HfTaSnO6 (Imm2)

HfTaSnO6 was built from HfZrTiO6 (Imm2; itself made from HfO2 by substitution) by replacing Zr by Ta, then replacing Ti by Sn.

Structure relaxed by r2SCAN in the program VASP. Relaxed separately: the machine-learned potential SevenNet-0.

Computing times, on virtual CPUs of a shared Intel Xeon server
Method | k-points | One run
r2SCAN (VASP) | 9×9×9 | not given
r2SCAN (GPAW) | 9×9×9 | 18 min on 8 CPUs
LAK (VASP) | 9×9×9 | not given
SevenNet-0 | n/a | under 1 s on 1 CPU
One run is the wall time to compute the 9-atom cell from scratch, at fixed geometry with those k-points, plus any analysis of its bands, orbitals and charges, which differs between methods.

A machine-learned potential finds that this structure, once disturbed, distorts and gains at least 138 meV per atom. The density of states is a broadened average over interpolated bands, and can be 20% or more from the value at the Fermi level itself.

Method | Formation energy (eV/atom) | Volume per atom (Å³) | Density of states at E_F (states/eV per atom)
r2SCAN | −2.749 | 10.75 | 0.11
SevenNet-0 | −2.489 | 11.43 | n/a

It has no band gap in r2SCAN, and the states at the Fermi level are mainly Ta d and Sn s.

At 0 K, SevenNet-0 finds it unstable, with imaginary vibration at the zone centre (down to 168i cm⁻¹).

The crystal is orthorhombic (Imm2). Its primitive cell in POSCAR format:
HfTaSnO6
1.0
-3.5675 0 0
0 5.0891 0
1.7837 -2.5445 -5.3288
O Sn Ta Hf
6 1 1 1
Direct
0.4957 0.7325 0.9913
0.4957 0.2588 0.9913
0.1726 0.4245 0.3452
0.1726 0.9206 0.3452
0.8308 0.0927 0.6615
0.8308 0.5688 0.6615
0.0001 0.0001 0.0002
0.3352 0.3352 0.6703
0.6667 0.6667 0.3334